Ag2In2SSe3 (C2)

Ag2In2SSe3 was modelled from Cu2In2SSe3 (C2; itself made from CuInSe2 by substitution) by replacing Cu by Ag.

Method
VASP relaxed the cell in LDA, with PBE PAW potentials (S, Se, Ag, In_d), a 520 eV cutoff, Gaussian smearing of 0.02 eV. A copy was also relaxed with the machine-learned potential MACE-MPA-0.

Computing times, on virtual CPUs of a shared server
Method | k-points | One run
LDA (VASP) | 5×5×5 | 4.8 min on 1 CPU
MACE-MPA-0 | n/a | under 1 s on 1 CPU
One run is the wall time to compute the 8-atom cell from scratch, at fixed geometry with those k-points, plus any analysis of its bands, orbitals and charges, which differs between methods.

The formation energy's elemental references include the S8 molecule.

Properties
Formation energy (eV/atom): LDA gives −0.388, MACE-MPA-0 gives −0.436
Volume per atom (Å³): LDA gives 25.54, MACE-MPA-0 gives 28.14
Bulk modulus (GPa): MACE-MPA-0 gives 42

It has no band gap in LDA.

Stability
At 0 K, MACE-MPA-0 finds no imaginary vibration in a supercell of 64 atoms.

Structure
data_Ag2In2SSe3
_symmetry_space_group_name_H-M 'C2'
_symmetry_Int_Tables_number 5
_cell_length_a 13.011
_cell_length_b 5.949
_cell_length_c 5.903
_cell_angle_alpha 90
_cell_angle_beta 116.55
_cell_angle_gamma 90
loop_
_atom_site_label
_atom_site_fract_x
_atom_site_fract_y
_atom_site_fract_z
S1 0 0.6146 0.5
Ag1 0.3828 0.3682 0.1547
Se1 0.248 0.6332 0.2407
Se2 0 0.1223 0
In1 0.1244 0.3801 0.3762

In has 1 S at 2.48 and 3 Se at 2.58 to 2.59 Å; Ag has 1 S at 2.45 and 3 Se at 2.57 to 2.60 Å.